Trigonal Pb2GeS3 from first principles

Pb2GeS3 was modelled from Pb2GeSe3 (P-3m1; itself made from PbSe by substitution) by rearranging the Ge and Pb atoms into a pattern of space group P3m1, then replacing Se by S.

How was it computed?
We optimised the atoms and lattice with plane-wave PBEsol in VASP, keeping the symmetry. For comparison we relaxed it with the machine-learned potential MACE-MPA-0.

Computing times, on virtual CPUs of a shared server
Method | k-points | One run
PBEsol (VASP) | 7×7×1 | 2.8 min on 1 CPU
MACE-MPA-0 | n/a | under 1 s on 1 CPU
One run is the wall time to compute the 12-atom cell from scratch, at fixed geometry with those k-points, plus any analysis of its bands, orbitals and charges, which differs between methods.

A machine-learned potential finds that this structure, once disturbed, distorts and gains at least 20 meV per atom. The relaxed crystal lies within 0.1 Å of the higher symmetry P-3m1. In a test of crystals so near a higher symmetry, about one in twenty had stopped over 1 meV per atom short of its minimum. The formation energy's elemental references include the S8 molecule.

What does the calculation predict?
Method | Formation energy (eV/atom) | Volume per atom (Å³)
PBEsol | −0.433 | 23.31
MACE-MPA-0 | −0.402 | 24.84

The hybrid HSE06@PBE in the program GPAW has no result, as it needs a gap in the underlying bands, and they have none.

What is known of its stability?
At 0 K, MACE-MPA-0 finds it unstable, with imaginary vibration at the zone centre (down to 105i cm⁻¹).

Where are the atoms?
data_Pb2GeS3
_symmetry_space_group_name_H-M 'P3m1'
_symmetry_Int_Tables_number 156
_cell_length_a 4.022
_cell_length_b 4.022
_cell_length_c 19.971
_cell_angle_alpha 90
_cell_angle_beta 90
_cell_angle_gamma 120
loop_
_atom_site_label
_atom_site_fract_x
_atom_site_fract_y
_atom_site_fract_z
Ge1 0 0 0.0122
Pb1 0 0 0.4954
S1 0.3333 0.6667 0.0824
S2 0.3333 0.6667 0.5827
S3 0 0 0.2262
S4 0 0 0.7605
S5 0.6667 0.3333 0.4048
S6 0.6667 0.3333 0.9388
Ge2 0.6667 0.3333 0.156
Pb2 0.6667 0.3333 0.6729
Pb3 0.3333 0.6667 0.3176
Pb4 0.3333 0.6667 0.8507